Relaxed structures: V5Co8

Films of V5Co8 with (10-11) faces were cut to different thicknesses. Each has the bulk's composition, and bare surfaces. The in-plane lattice was held at the bulk's, and all atoms relaxed.

V5Co8 (R-3m), spin-polarized, relaxed in r2SCAN (doubtful):
{"group": "R-3m", "cell": {"a": 4.625, "c": 25.064}, "sites": [["Co", "6c", 0, 0, 0.348], ["Co", "18h", 0.0079, 0.5039, 0.4096], ["V", "3a", 0, 0, 0], ["V", "6c", 0, 0, 0.163], ["V", "6c", 0, 0, 0.4507]]}

The (10-11) surface of V5Co8 (R-3m), 3.9 Å film, spin-polarized, relaxed in PBEsol:
13
Lattice="4.5849 0 0 -2.2924 8.1077 0 0 0 16.5217" pbc="T T F"
Co 2.292 2.405 6.708
V 0 3.267 6.812
Co 0 1.039 7.211
Co -1.178 6.78 7.743
Co 1.178 6.78 7.743
V 2.292 4.521 7.786
V 2.292 0.648 8.261
V 0 4.883 8.735
Co 1.115 2.624 8.779
Co 3.47 2.624 8.779
Co 0 0.258 9.311
V 2.292 6.137 9.709
Co 0 6.999 9.814

The (10-11) surface of V5Co8 (R-3m), 3.9 Å film, spin-polarized, relaxed in r2SCAN (doubtful):
13
Lattice="4.6252 0 0 -2.3126 8.4571 0 0 0 16.5217" pbc="T T F"
Co 2.313 2.562 6.691
V 0 3.499 6.824
Co 0 1.06 7.191
Co -1.185 7.126 7.706
Co 1.185 7.126 7.706
V 2.313 4.693 7.83
V 2.313 0.676 8.261
V 0 5.116 8.692
Co 1.127 2.684 8.816
Co 3.498 2.684 8.816
Co 0 0.293 9.33
V 2.313 6.311 9.698
Co 0 7.247 9.831

The (10-11) surface of V5Co8 (R-3m), 7.8 Å film, spin-polarized, relaxed in PBEsol (doubtful):
26
Lattice="4.5849 0 0 -2.2924 8.1077 0 0 0 20.4391" pbc="T T F"
Co 2.292 2.442 6.622
V 0 3.247 6.777
Co 0 0.919 7.33
Co -1.173 6.7 7.736
Co 1.173 6.7 7.736
V 2.292 4.532 7.771
V 2.292 0.63 8.178
Co 1.124 2.595 8.7
Co 3.461 2.595 8.7
V 0 4.847 8.963
Co 0 0.511 9.729
Co 0 7.133 9.791
V 2.292 6.225 9.929
V 2.292 3.827 10.51
Co 0 2.919 10.648
Co 2.292 1.434 10.71
V 0 5.205 11.476
Co -1.124 7.457 11.739
Co 1.124 7.457 11.739
V 0 1.314 12.261
Co 1.173 3.353 12.703
Co 3.412 3.353 12.703
V 2.292 5.52 12.668
Co 2.292 1.025 13.109
V 0 6.805 13.662
Co 2.292 7.61 13.817

The (10-11) surface of V5Co8 (R-3m), 7.8 Å film, spin-polarized, relaxed in r2SCAN (doubtful):
26
Lattice="4.6252 0 0 -2.3126 8.4571 0 0 0 20.4391" pbc="T T F"
Co 2.313 2.625 6.56
V 0 3.657 6.684
Co 0 0.955 7.314
V 2.313 4.789 7.8
Co -1.182 7.068 7.764
Co 1.182 7.068 7.764
V 2.313 0.711 8.212
Co 1.138 2.7 8.632
Co 3.487 2.7 8.632
V 0 5.069 9.007
Co 0 0.526 9.657
Co 0 7.512 9.831
V 2.313 6.456 9.957
V 2.313 4.029 10.482
Co 0 2.973 10.608
Co 2.313 1.503 10.782
V 0 5.416 11.432
Co -1.138 7.786 11.807
Co 1.138 7.786 11.807
V 0 1.318 12.227
V 2.313 5.697 12.639
Co 1.182 3.417 12.675
Co 3.443 3.417 12.675
Co 2.313 1.074 13.125
V 0 6.829 13.755
Co 2.313 7.861 13.879

The (10-11) surface of V5Co8 (R-3m), 11.8 Å film, spin-polarized, relaxed in PBEsol (doubtful):
39
Lattice="4.5849 0 0 -2.2924 8.1077 0 0 0 24.3565" pbc="T T F"
Co 2.292 2.427 6.597
V 0 3.273 6.775
Co 0 0.892 7.324
Co -1.172 6.688 7.74
Co 1.172 6.688 7.74
V 2.292 4.553 7.785
V 2.292 0.608 8.201
Co 1.128 2.561 8.657
Co 3.457 2.561 8.657
V 0 4.833 9.001
Co 0 0.519 9.738
Co 0 7.11 9.798
V 2.292 6.223 9.983
V 2.292 3.837 10.475
Co 0 2.926 10.577
Co 2.292 1.442 10.818
V 0 5.194 11.569
Co -1.117 7.442 11.745
Co 1.117 7.442 11.745
V 0 1.296 12.178
Co 1.176 3.259 12.612
Co 3.409 3.259 12.612
V 2.292 5.507 12.788
Co 2.292 1.151 13.539
Co 2.292 7.774 13.78
V 0 6.864 13.882
V 0 4.477 14.373
Co 0 2.074 14.619
Co 2.292 3.59 14.559
V 2.292 5.868 15.356
Co 1.128 0.032 15.699
Co 3.457 0.032 15.699
V 2.292 1.985 16.155
Co -1.12 4.013 16.616
Co 1.12 4.013 16.616
V 0 6.148 16.571
Co 0 1.701 17.033
V 2.292 7.427 17.581
Co 2.292 0.165 17.76
